Relaxed structures: TaNbN2

One point defect at a time was put into TaNbN2: N vacancy; Ta vacancy; H interstitial. The perfect cell has 36 atoms. Its lattice was held, and the atoms relaxed.

A neutral Ta vacancy in TaNbN2 (P-6m2), 36-atom cell, relaxed in PBEsol (Quantum ESPRESSO):
{"group": "R3m", "cell": {"a": 8.853, "c": 16.59}, "sites": [["N", "9b", 0.0978, 0.5489, 0.4702], ["N", "9b", 0.1, 0.55, 0.6391], ["N", "9b", 0.1102, 0.5551, 0.1411], ["N", "9b", 0.1103, 0.2207, 0.6389], ["N", "9b", 0.1104, 0.5552, 0.9721], ["N", "9b", 0.1105, 0.2211, 0.1384], ["Nb", "9b", 0.2203, 0.1102, 0.0506], ["Nb", "9b", 0.2207, 0.1103, 0.726], ["Nb", "9b", 0.2212, 0.1106, 0.39], ["Ta", "3a", 0, 0, 0.2221], ["Ta", "3a", 0, 0, 0.5565], ["Ta", "18c", 0.0037, 0.3336, 0.8889]]}

A neutral H interstitial in TaNbN2 (P-6m2), 36-atom cell, relaxed in PBEsol (Quantum ESPRESSO):
{"group": "R3m", "cell": {"a": 8.853, "c": 16.59}, "sites": [["H", "3a", 0, 0, 0.786], ["N", "9b", 0.2215, 0.1108, 0.2023], ["N", "9b", 0.2216, 0.1108, 0.0364], ["N", "9b", 0.2217, 0.1108, 0.5355], ["N", "9b", 0.2217, 0.4434, 0.5358], ["N", "9b", 0.2218, 0.4436, 0.3696], ["N", "9b", 0.2219, 0.1109, 0.3699], ["Nb", "3a", 0, 0, 0.2862], ["Nb", "3a", 0, 0, 0.6192], ["Nb", "3a", 0, 0, 0.9527], ["Nb", "18c", 0.0002, 0.3337, 0.9527], ["Ta", "9b", 0.1032, 0.5516, 0.4527], ["Ta", "9b", 0.1109, 0.2217, 0.4526], ["Ta", "9b", 0.111, 0.5555, 0.7861]]}
